Relaxed structures: Ga3N2P

In Ga3N2P, every P atom was replaced by As or Sb. Each began in the structure of Ga3N2P, and the atoms and the lattice relaxed within its symmetry.

Ga3N2As (R3), relaxed in r2SCAN (VASP):
{"group": "R3", "cell": {"a": 6.001, "c": 17.028}, "sites": [["As", "3a", 0, 0, 0.4652], ["As", "3a", 0, 0, 0.7837], ["Ga", "3a", 0, 0, 0.0011], ["Ga", "3a", 0, 0, 0.3268], ["Ga", "3a", 0, 0, 0.6449], ["Ga", "9b", 0.0509, 0.6815, 0.8425], ["N", "3a", 0, 0, 0.126], ["N", "9b", 0.0155, 0.6793, 0.9583]]}

Ga3N2As (R3), relaxed in PBEsol (Quantum ESPRESSO):
{"group": "R3", "cell": {"a": 5.986, "c": 16.989}, "sites": [["As", "3a", 0, 0, 0.218], ["As", "3a", 0, 0, 0.5334], ["Ga", "3a", 0, 0, 0.3574], ["Ga", "3a", 0, 0, 0.6727], ["Ga", "3a", 0, 0, 0.9984], ["Ga", "9b", 0.0181, 0.7203, 0.8238], ["N", "3a", 0, 0, 0.8745], ["N", "9b", 0.0025, 0.6525, 0.3747]]}

Ga3N2Sb (R3), relaxed in r2SCAN (VASP):
{"group": "R3", "cell": {"a": 6.164, "c": 19.335}, "sites": [["Ga", "3a", 0, 0, 0.3022], ["Ga", "3a", 0, 0, 0.6457], ["Ga", "3a", 0, 0, 0.9621], ["Ga", "9b", 0.0073, 0.7025, 0.1844], ["N", "3a", 0, 0, 0.1999], ["N", "9b", 0.0001, 0.6342, 0.2866], ["Sb", "3a", 0, 0, 0.4434], ["Sb", "3a", 0, 0, 0.7834]]}

Ga3N2Sb (R3), relaxed in PBEsol (Quantum ESPRESSO):
{"group": "R3", "cell": {"a": 6.128, "c": 19.37}, "sites": [["Ga", "3a", 0, 0, 0.3018], ["Ga", "3a", 0, 0, 0.6457], ["Ga", "3a", 0, 0, 0.962], ["Ga", "9b", 0.0085, 0.7022, 0.1846], ["N", "3a", 0, 0, 0.1999], ["N", "9b", 0.0005, 0.6365, 0.287], ["Sb", "3a", 0, 0, 0.4425], ["Sb", "3a", 0, 0, 0.7831]]}

Ga3N2As (R3), held on the lattice of Ga3N2P, relaxed in r2SCAN (VASP):
{"group": "R3", "cell": {"a": 5.908, "c": 16.785}, "sites": [["As", "3a", 0, 0, 0.2184], ["As", "3a", 0, 0, 0.5336], ["Ga", "3a", 0, 0, 0.3575], ["Ga", "3a", 0, 0, 0.6724], ["Ga", "3a", 0, 0, 0.998], ["Ga", "9b", 0.0185, 0.7196, 0.8239], ["N", "3a", 0, 0, 0.875], ["N", "9b", 0.0016, 0.6519, 0.3745]]}

Ga3N2As (R3), held on the lattice of Ga3N2P, relaxed in PBEsol (Quantum ESPRESSO):
{"group": "R3", "cell": {"a": 5.892, "c": 16.747}, "sites": [["As", "3a", 0, 0, 0.2203], ["As", "3a", 0, 0, 0.5322], ["Ga", "3a", 0, 0, 0.3599], ["Ga", "3a", 0, 0, 0.6718], ["Ga", "3a", 0, 0, 0.9975], ["Ga", "9b", 0.0222, 0.7227, 0.8235], ["N", "3a", 0, 0, 0.8754], ["N", "9b", 0.0012, 0.6503, 0.3741]]}
